HfNiGe (F-43m)

HfNiGe was modelled from TiNiGe (F-43m; itself made from TiPtSi by substitution) by replacing Ti by Hf.

We optimised the atoms and lattice with plane-wave PBEsol in VASP, keeping the symmetry. We then ran G0W0@LDA (ABINIT) on the result. For comparison we relaxed it with the machine-learned potential MACE-MPA-0 and r2SCAN (GPAW).

Computing times, on virtual CPUs of a shared server
Method | k-points | One run
PBEsol (VASP) | 8×8×8 | not given
r2SCAN (GPAW) | 8×8×8 | 54 s on 2 CPUs
G0W0@LDA (ABINIT) | 4×4×4 | not given
MACE-MPA-0 | n/a | under 1 s on 1 CPU
One run is the wall time to compute the 3-atom cell from scratch, at fixed geometry with those k-points, plus any analysis of its bands, orbitals and charges, which differs between methods.

The G0W0@LDA gap is rough, as its k-mesh is coarse. The properties listed below are for a state with no moment on Ni.

The crystal is cubic (F-43m). Its primitive cell in fractional coordinates:
a, b, c = 4.089, 4.089, 4.089 Å; α, β, γ = 60°, 60°, 60°
Hf 0.5 0.5 0.5
Ni 0.25 0.25 0.25
Ge 0 0 0

At 0 K, PBEsol finds no imaginary vibration at the zone centre.

Property | PBEsol | G0W0@LDA | MACE-MPA-0 | r2SCAN
Band gap (eV) | 0.59 | 0.95 | n/a | 0.72
Formation energy (eV/atom) | −0.805 | n/a | −0.717 | −0.810
Volume per atom (Å³) | 16.12 | n/a | 16.74 | 16.43
Bulk modulus (GPa) | 159 | n/a | 151 | 159
Harmonic-mean electron mass (m_e) | 0.605 | n/a | n/a | 0.654
Harmonic-mean hole mass (m_e) | 0.53 | n/a | n/a | 0.48
Shear modulus (GPa) | 91 | n/a | 74 | 93
Highest TO phonon at Γ (cm⁻¹) | 250 | n/a | 221 | 248

In PBEsol the gap is indirect; the valence edge is mainly Hf d; the conduction edge is mainly Ni d and Hf d.